Ti2PtSe6 (P-31m)

This crystal was derived from Sn2PtSe6 (P-31m; itself made from SnSe2 by substitution) by replacing Sn by Ti.

Method
We optimised the atoms and lattice with plane-wave r2SCAN+rVV10 in VASP, keeping the symmetry. We then ran the hybrid HSE06 (VASP) on the result. For comparison we relaxed it with rev-vdW-DF2 (VASP) and vdW-DF2 (VASP).

Computing times, on virtual CPUs of a shared Intel Xeon server
Method | k-points | One run
r2SCAN+rVV10 (VASP) | 4×4×4 | 5.1 min on 1 CPU
rev-vdW-DF2 (VASP) | 4×4×4 | 1.9 min on 1 CPU
vdW-DF2 (VASP) | 4×4×4 | 2.7 min on 1 CPU
r2SCAN (VASP) | 4×4×4 | 2.4 min on 1 CPU
HSE06 (VASP) | 2×2×2 | 2.1 min on 2 CPUs
One run is the wall time to compute the 9-atom cell from scratch, at fixed geometry with those k-points, plus any analysis of its bands, orbitals and charges, which differs between methods.

A machine-learned potential finds that this structure, once disturbed, distorts and gains at least 10 meV per atom. Spin-orbit coupling is left out of the properties listed below, though the crystal holds Pt. vdW-DF2 is the second nonlocal van der Waals functional, made for molecules. vdW-DF2 typically makes a semiconductor's gap 1.0 eV too narrow.

Structure
The crystal is trigonal (P-31m). Its primitive cell in POSCAR format:
Ti2PtSe6
1.0
6.1371 0 0
-3.0686 5.3149 0
0 0 6.1888
Se Ti Pt
6 2 1
Direct
0.669 0 0.7545
0.331 0 0.2455
0.331 0.331 0.7545
0 0.331 0.2455
0 0.669 0.7545
0.669 0.669 0.2455
0.3333 0.6667 0
0.6667 0.3333 0
0 0 0

Ti has 6 Se at 2.55 Å; Pt has 6 Se at 2.54 Å.

Properties
Property | r2SCAN+rVV10 | HSE06 | rev-vdW-DF2 | vdW-DF2
Band gap (eV) | 0.26 | 0.66 | 0.00 | 0.17
Formation energy (eV/atom) | −0.970 | n/a | −0.835 | −0.817
Volume per atom (Å³) | 22.43 | n/a | 21.95 | 25.21
Bulk modulus (GPa) | 34 | n/a | 34 | 28
Shear modulus (GPa) | 17 | n/a | 14 | 13

Stability
At 0 K, rev-vdW-DF2 finds it unstable, with imaginary vibration at the zone centre (down to 81i cm⁻¹).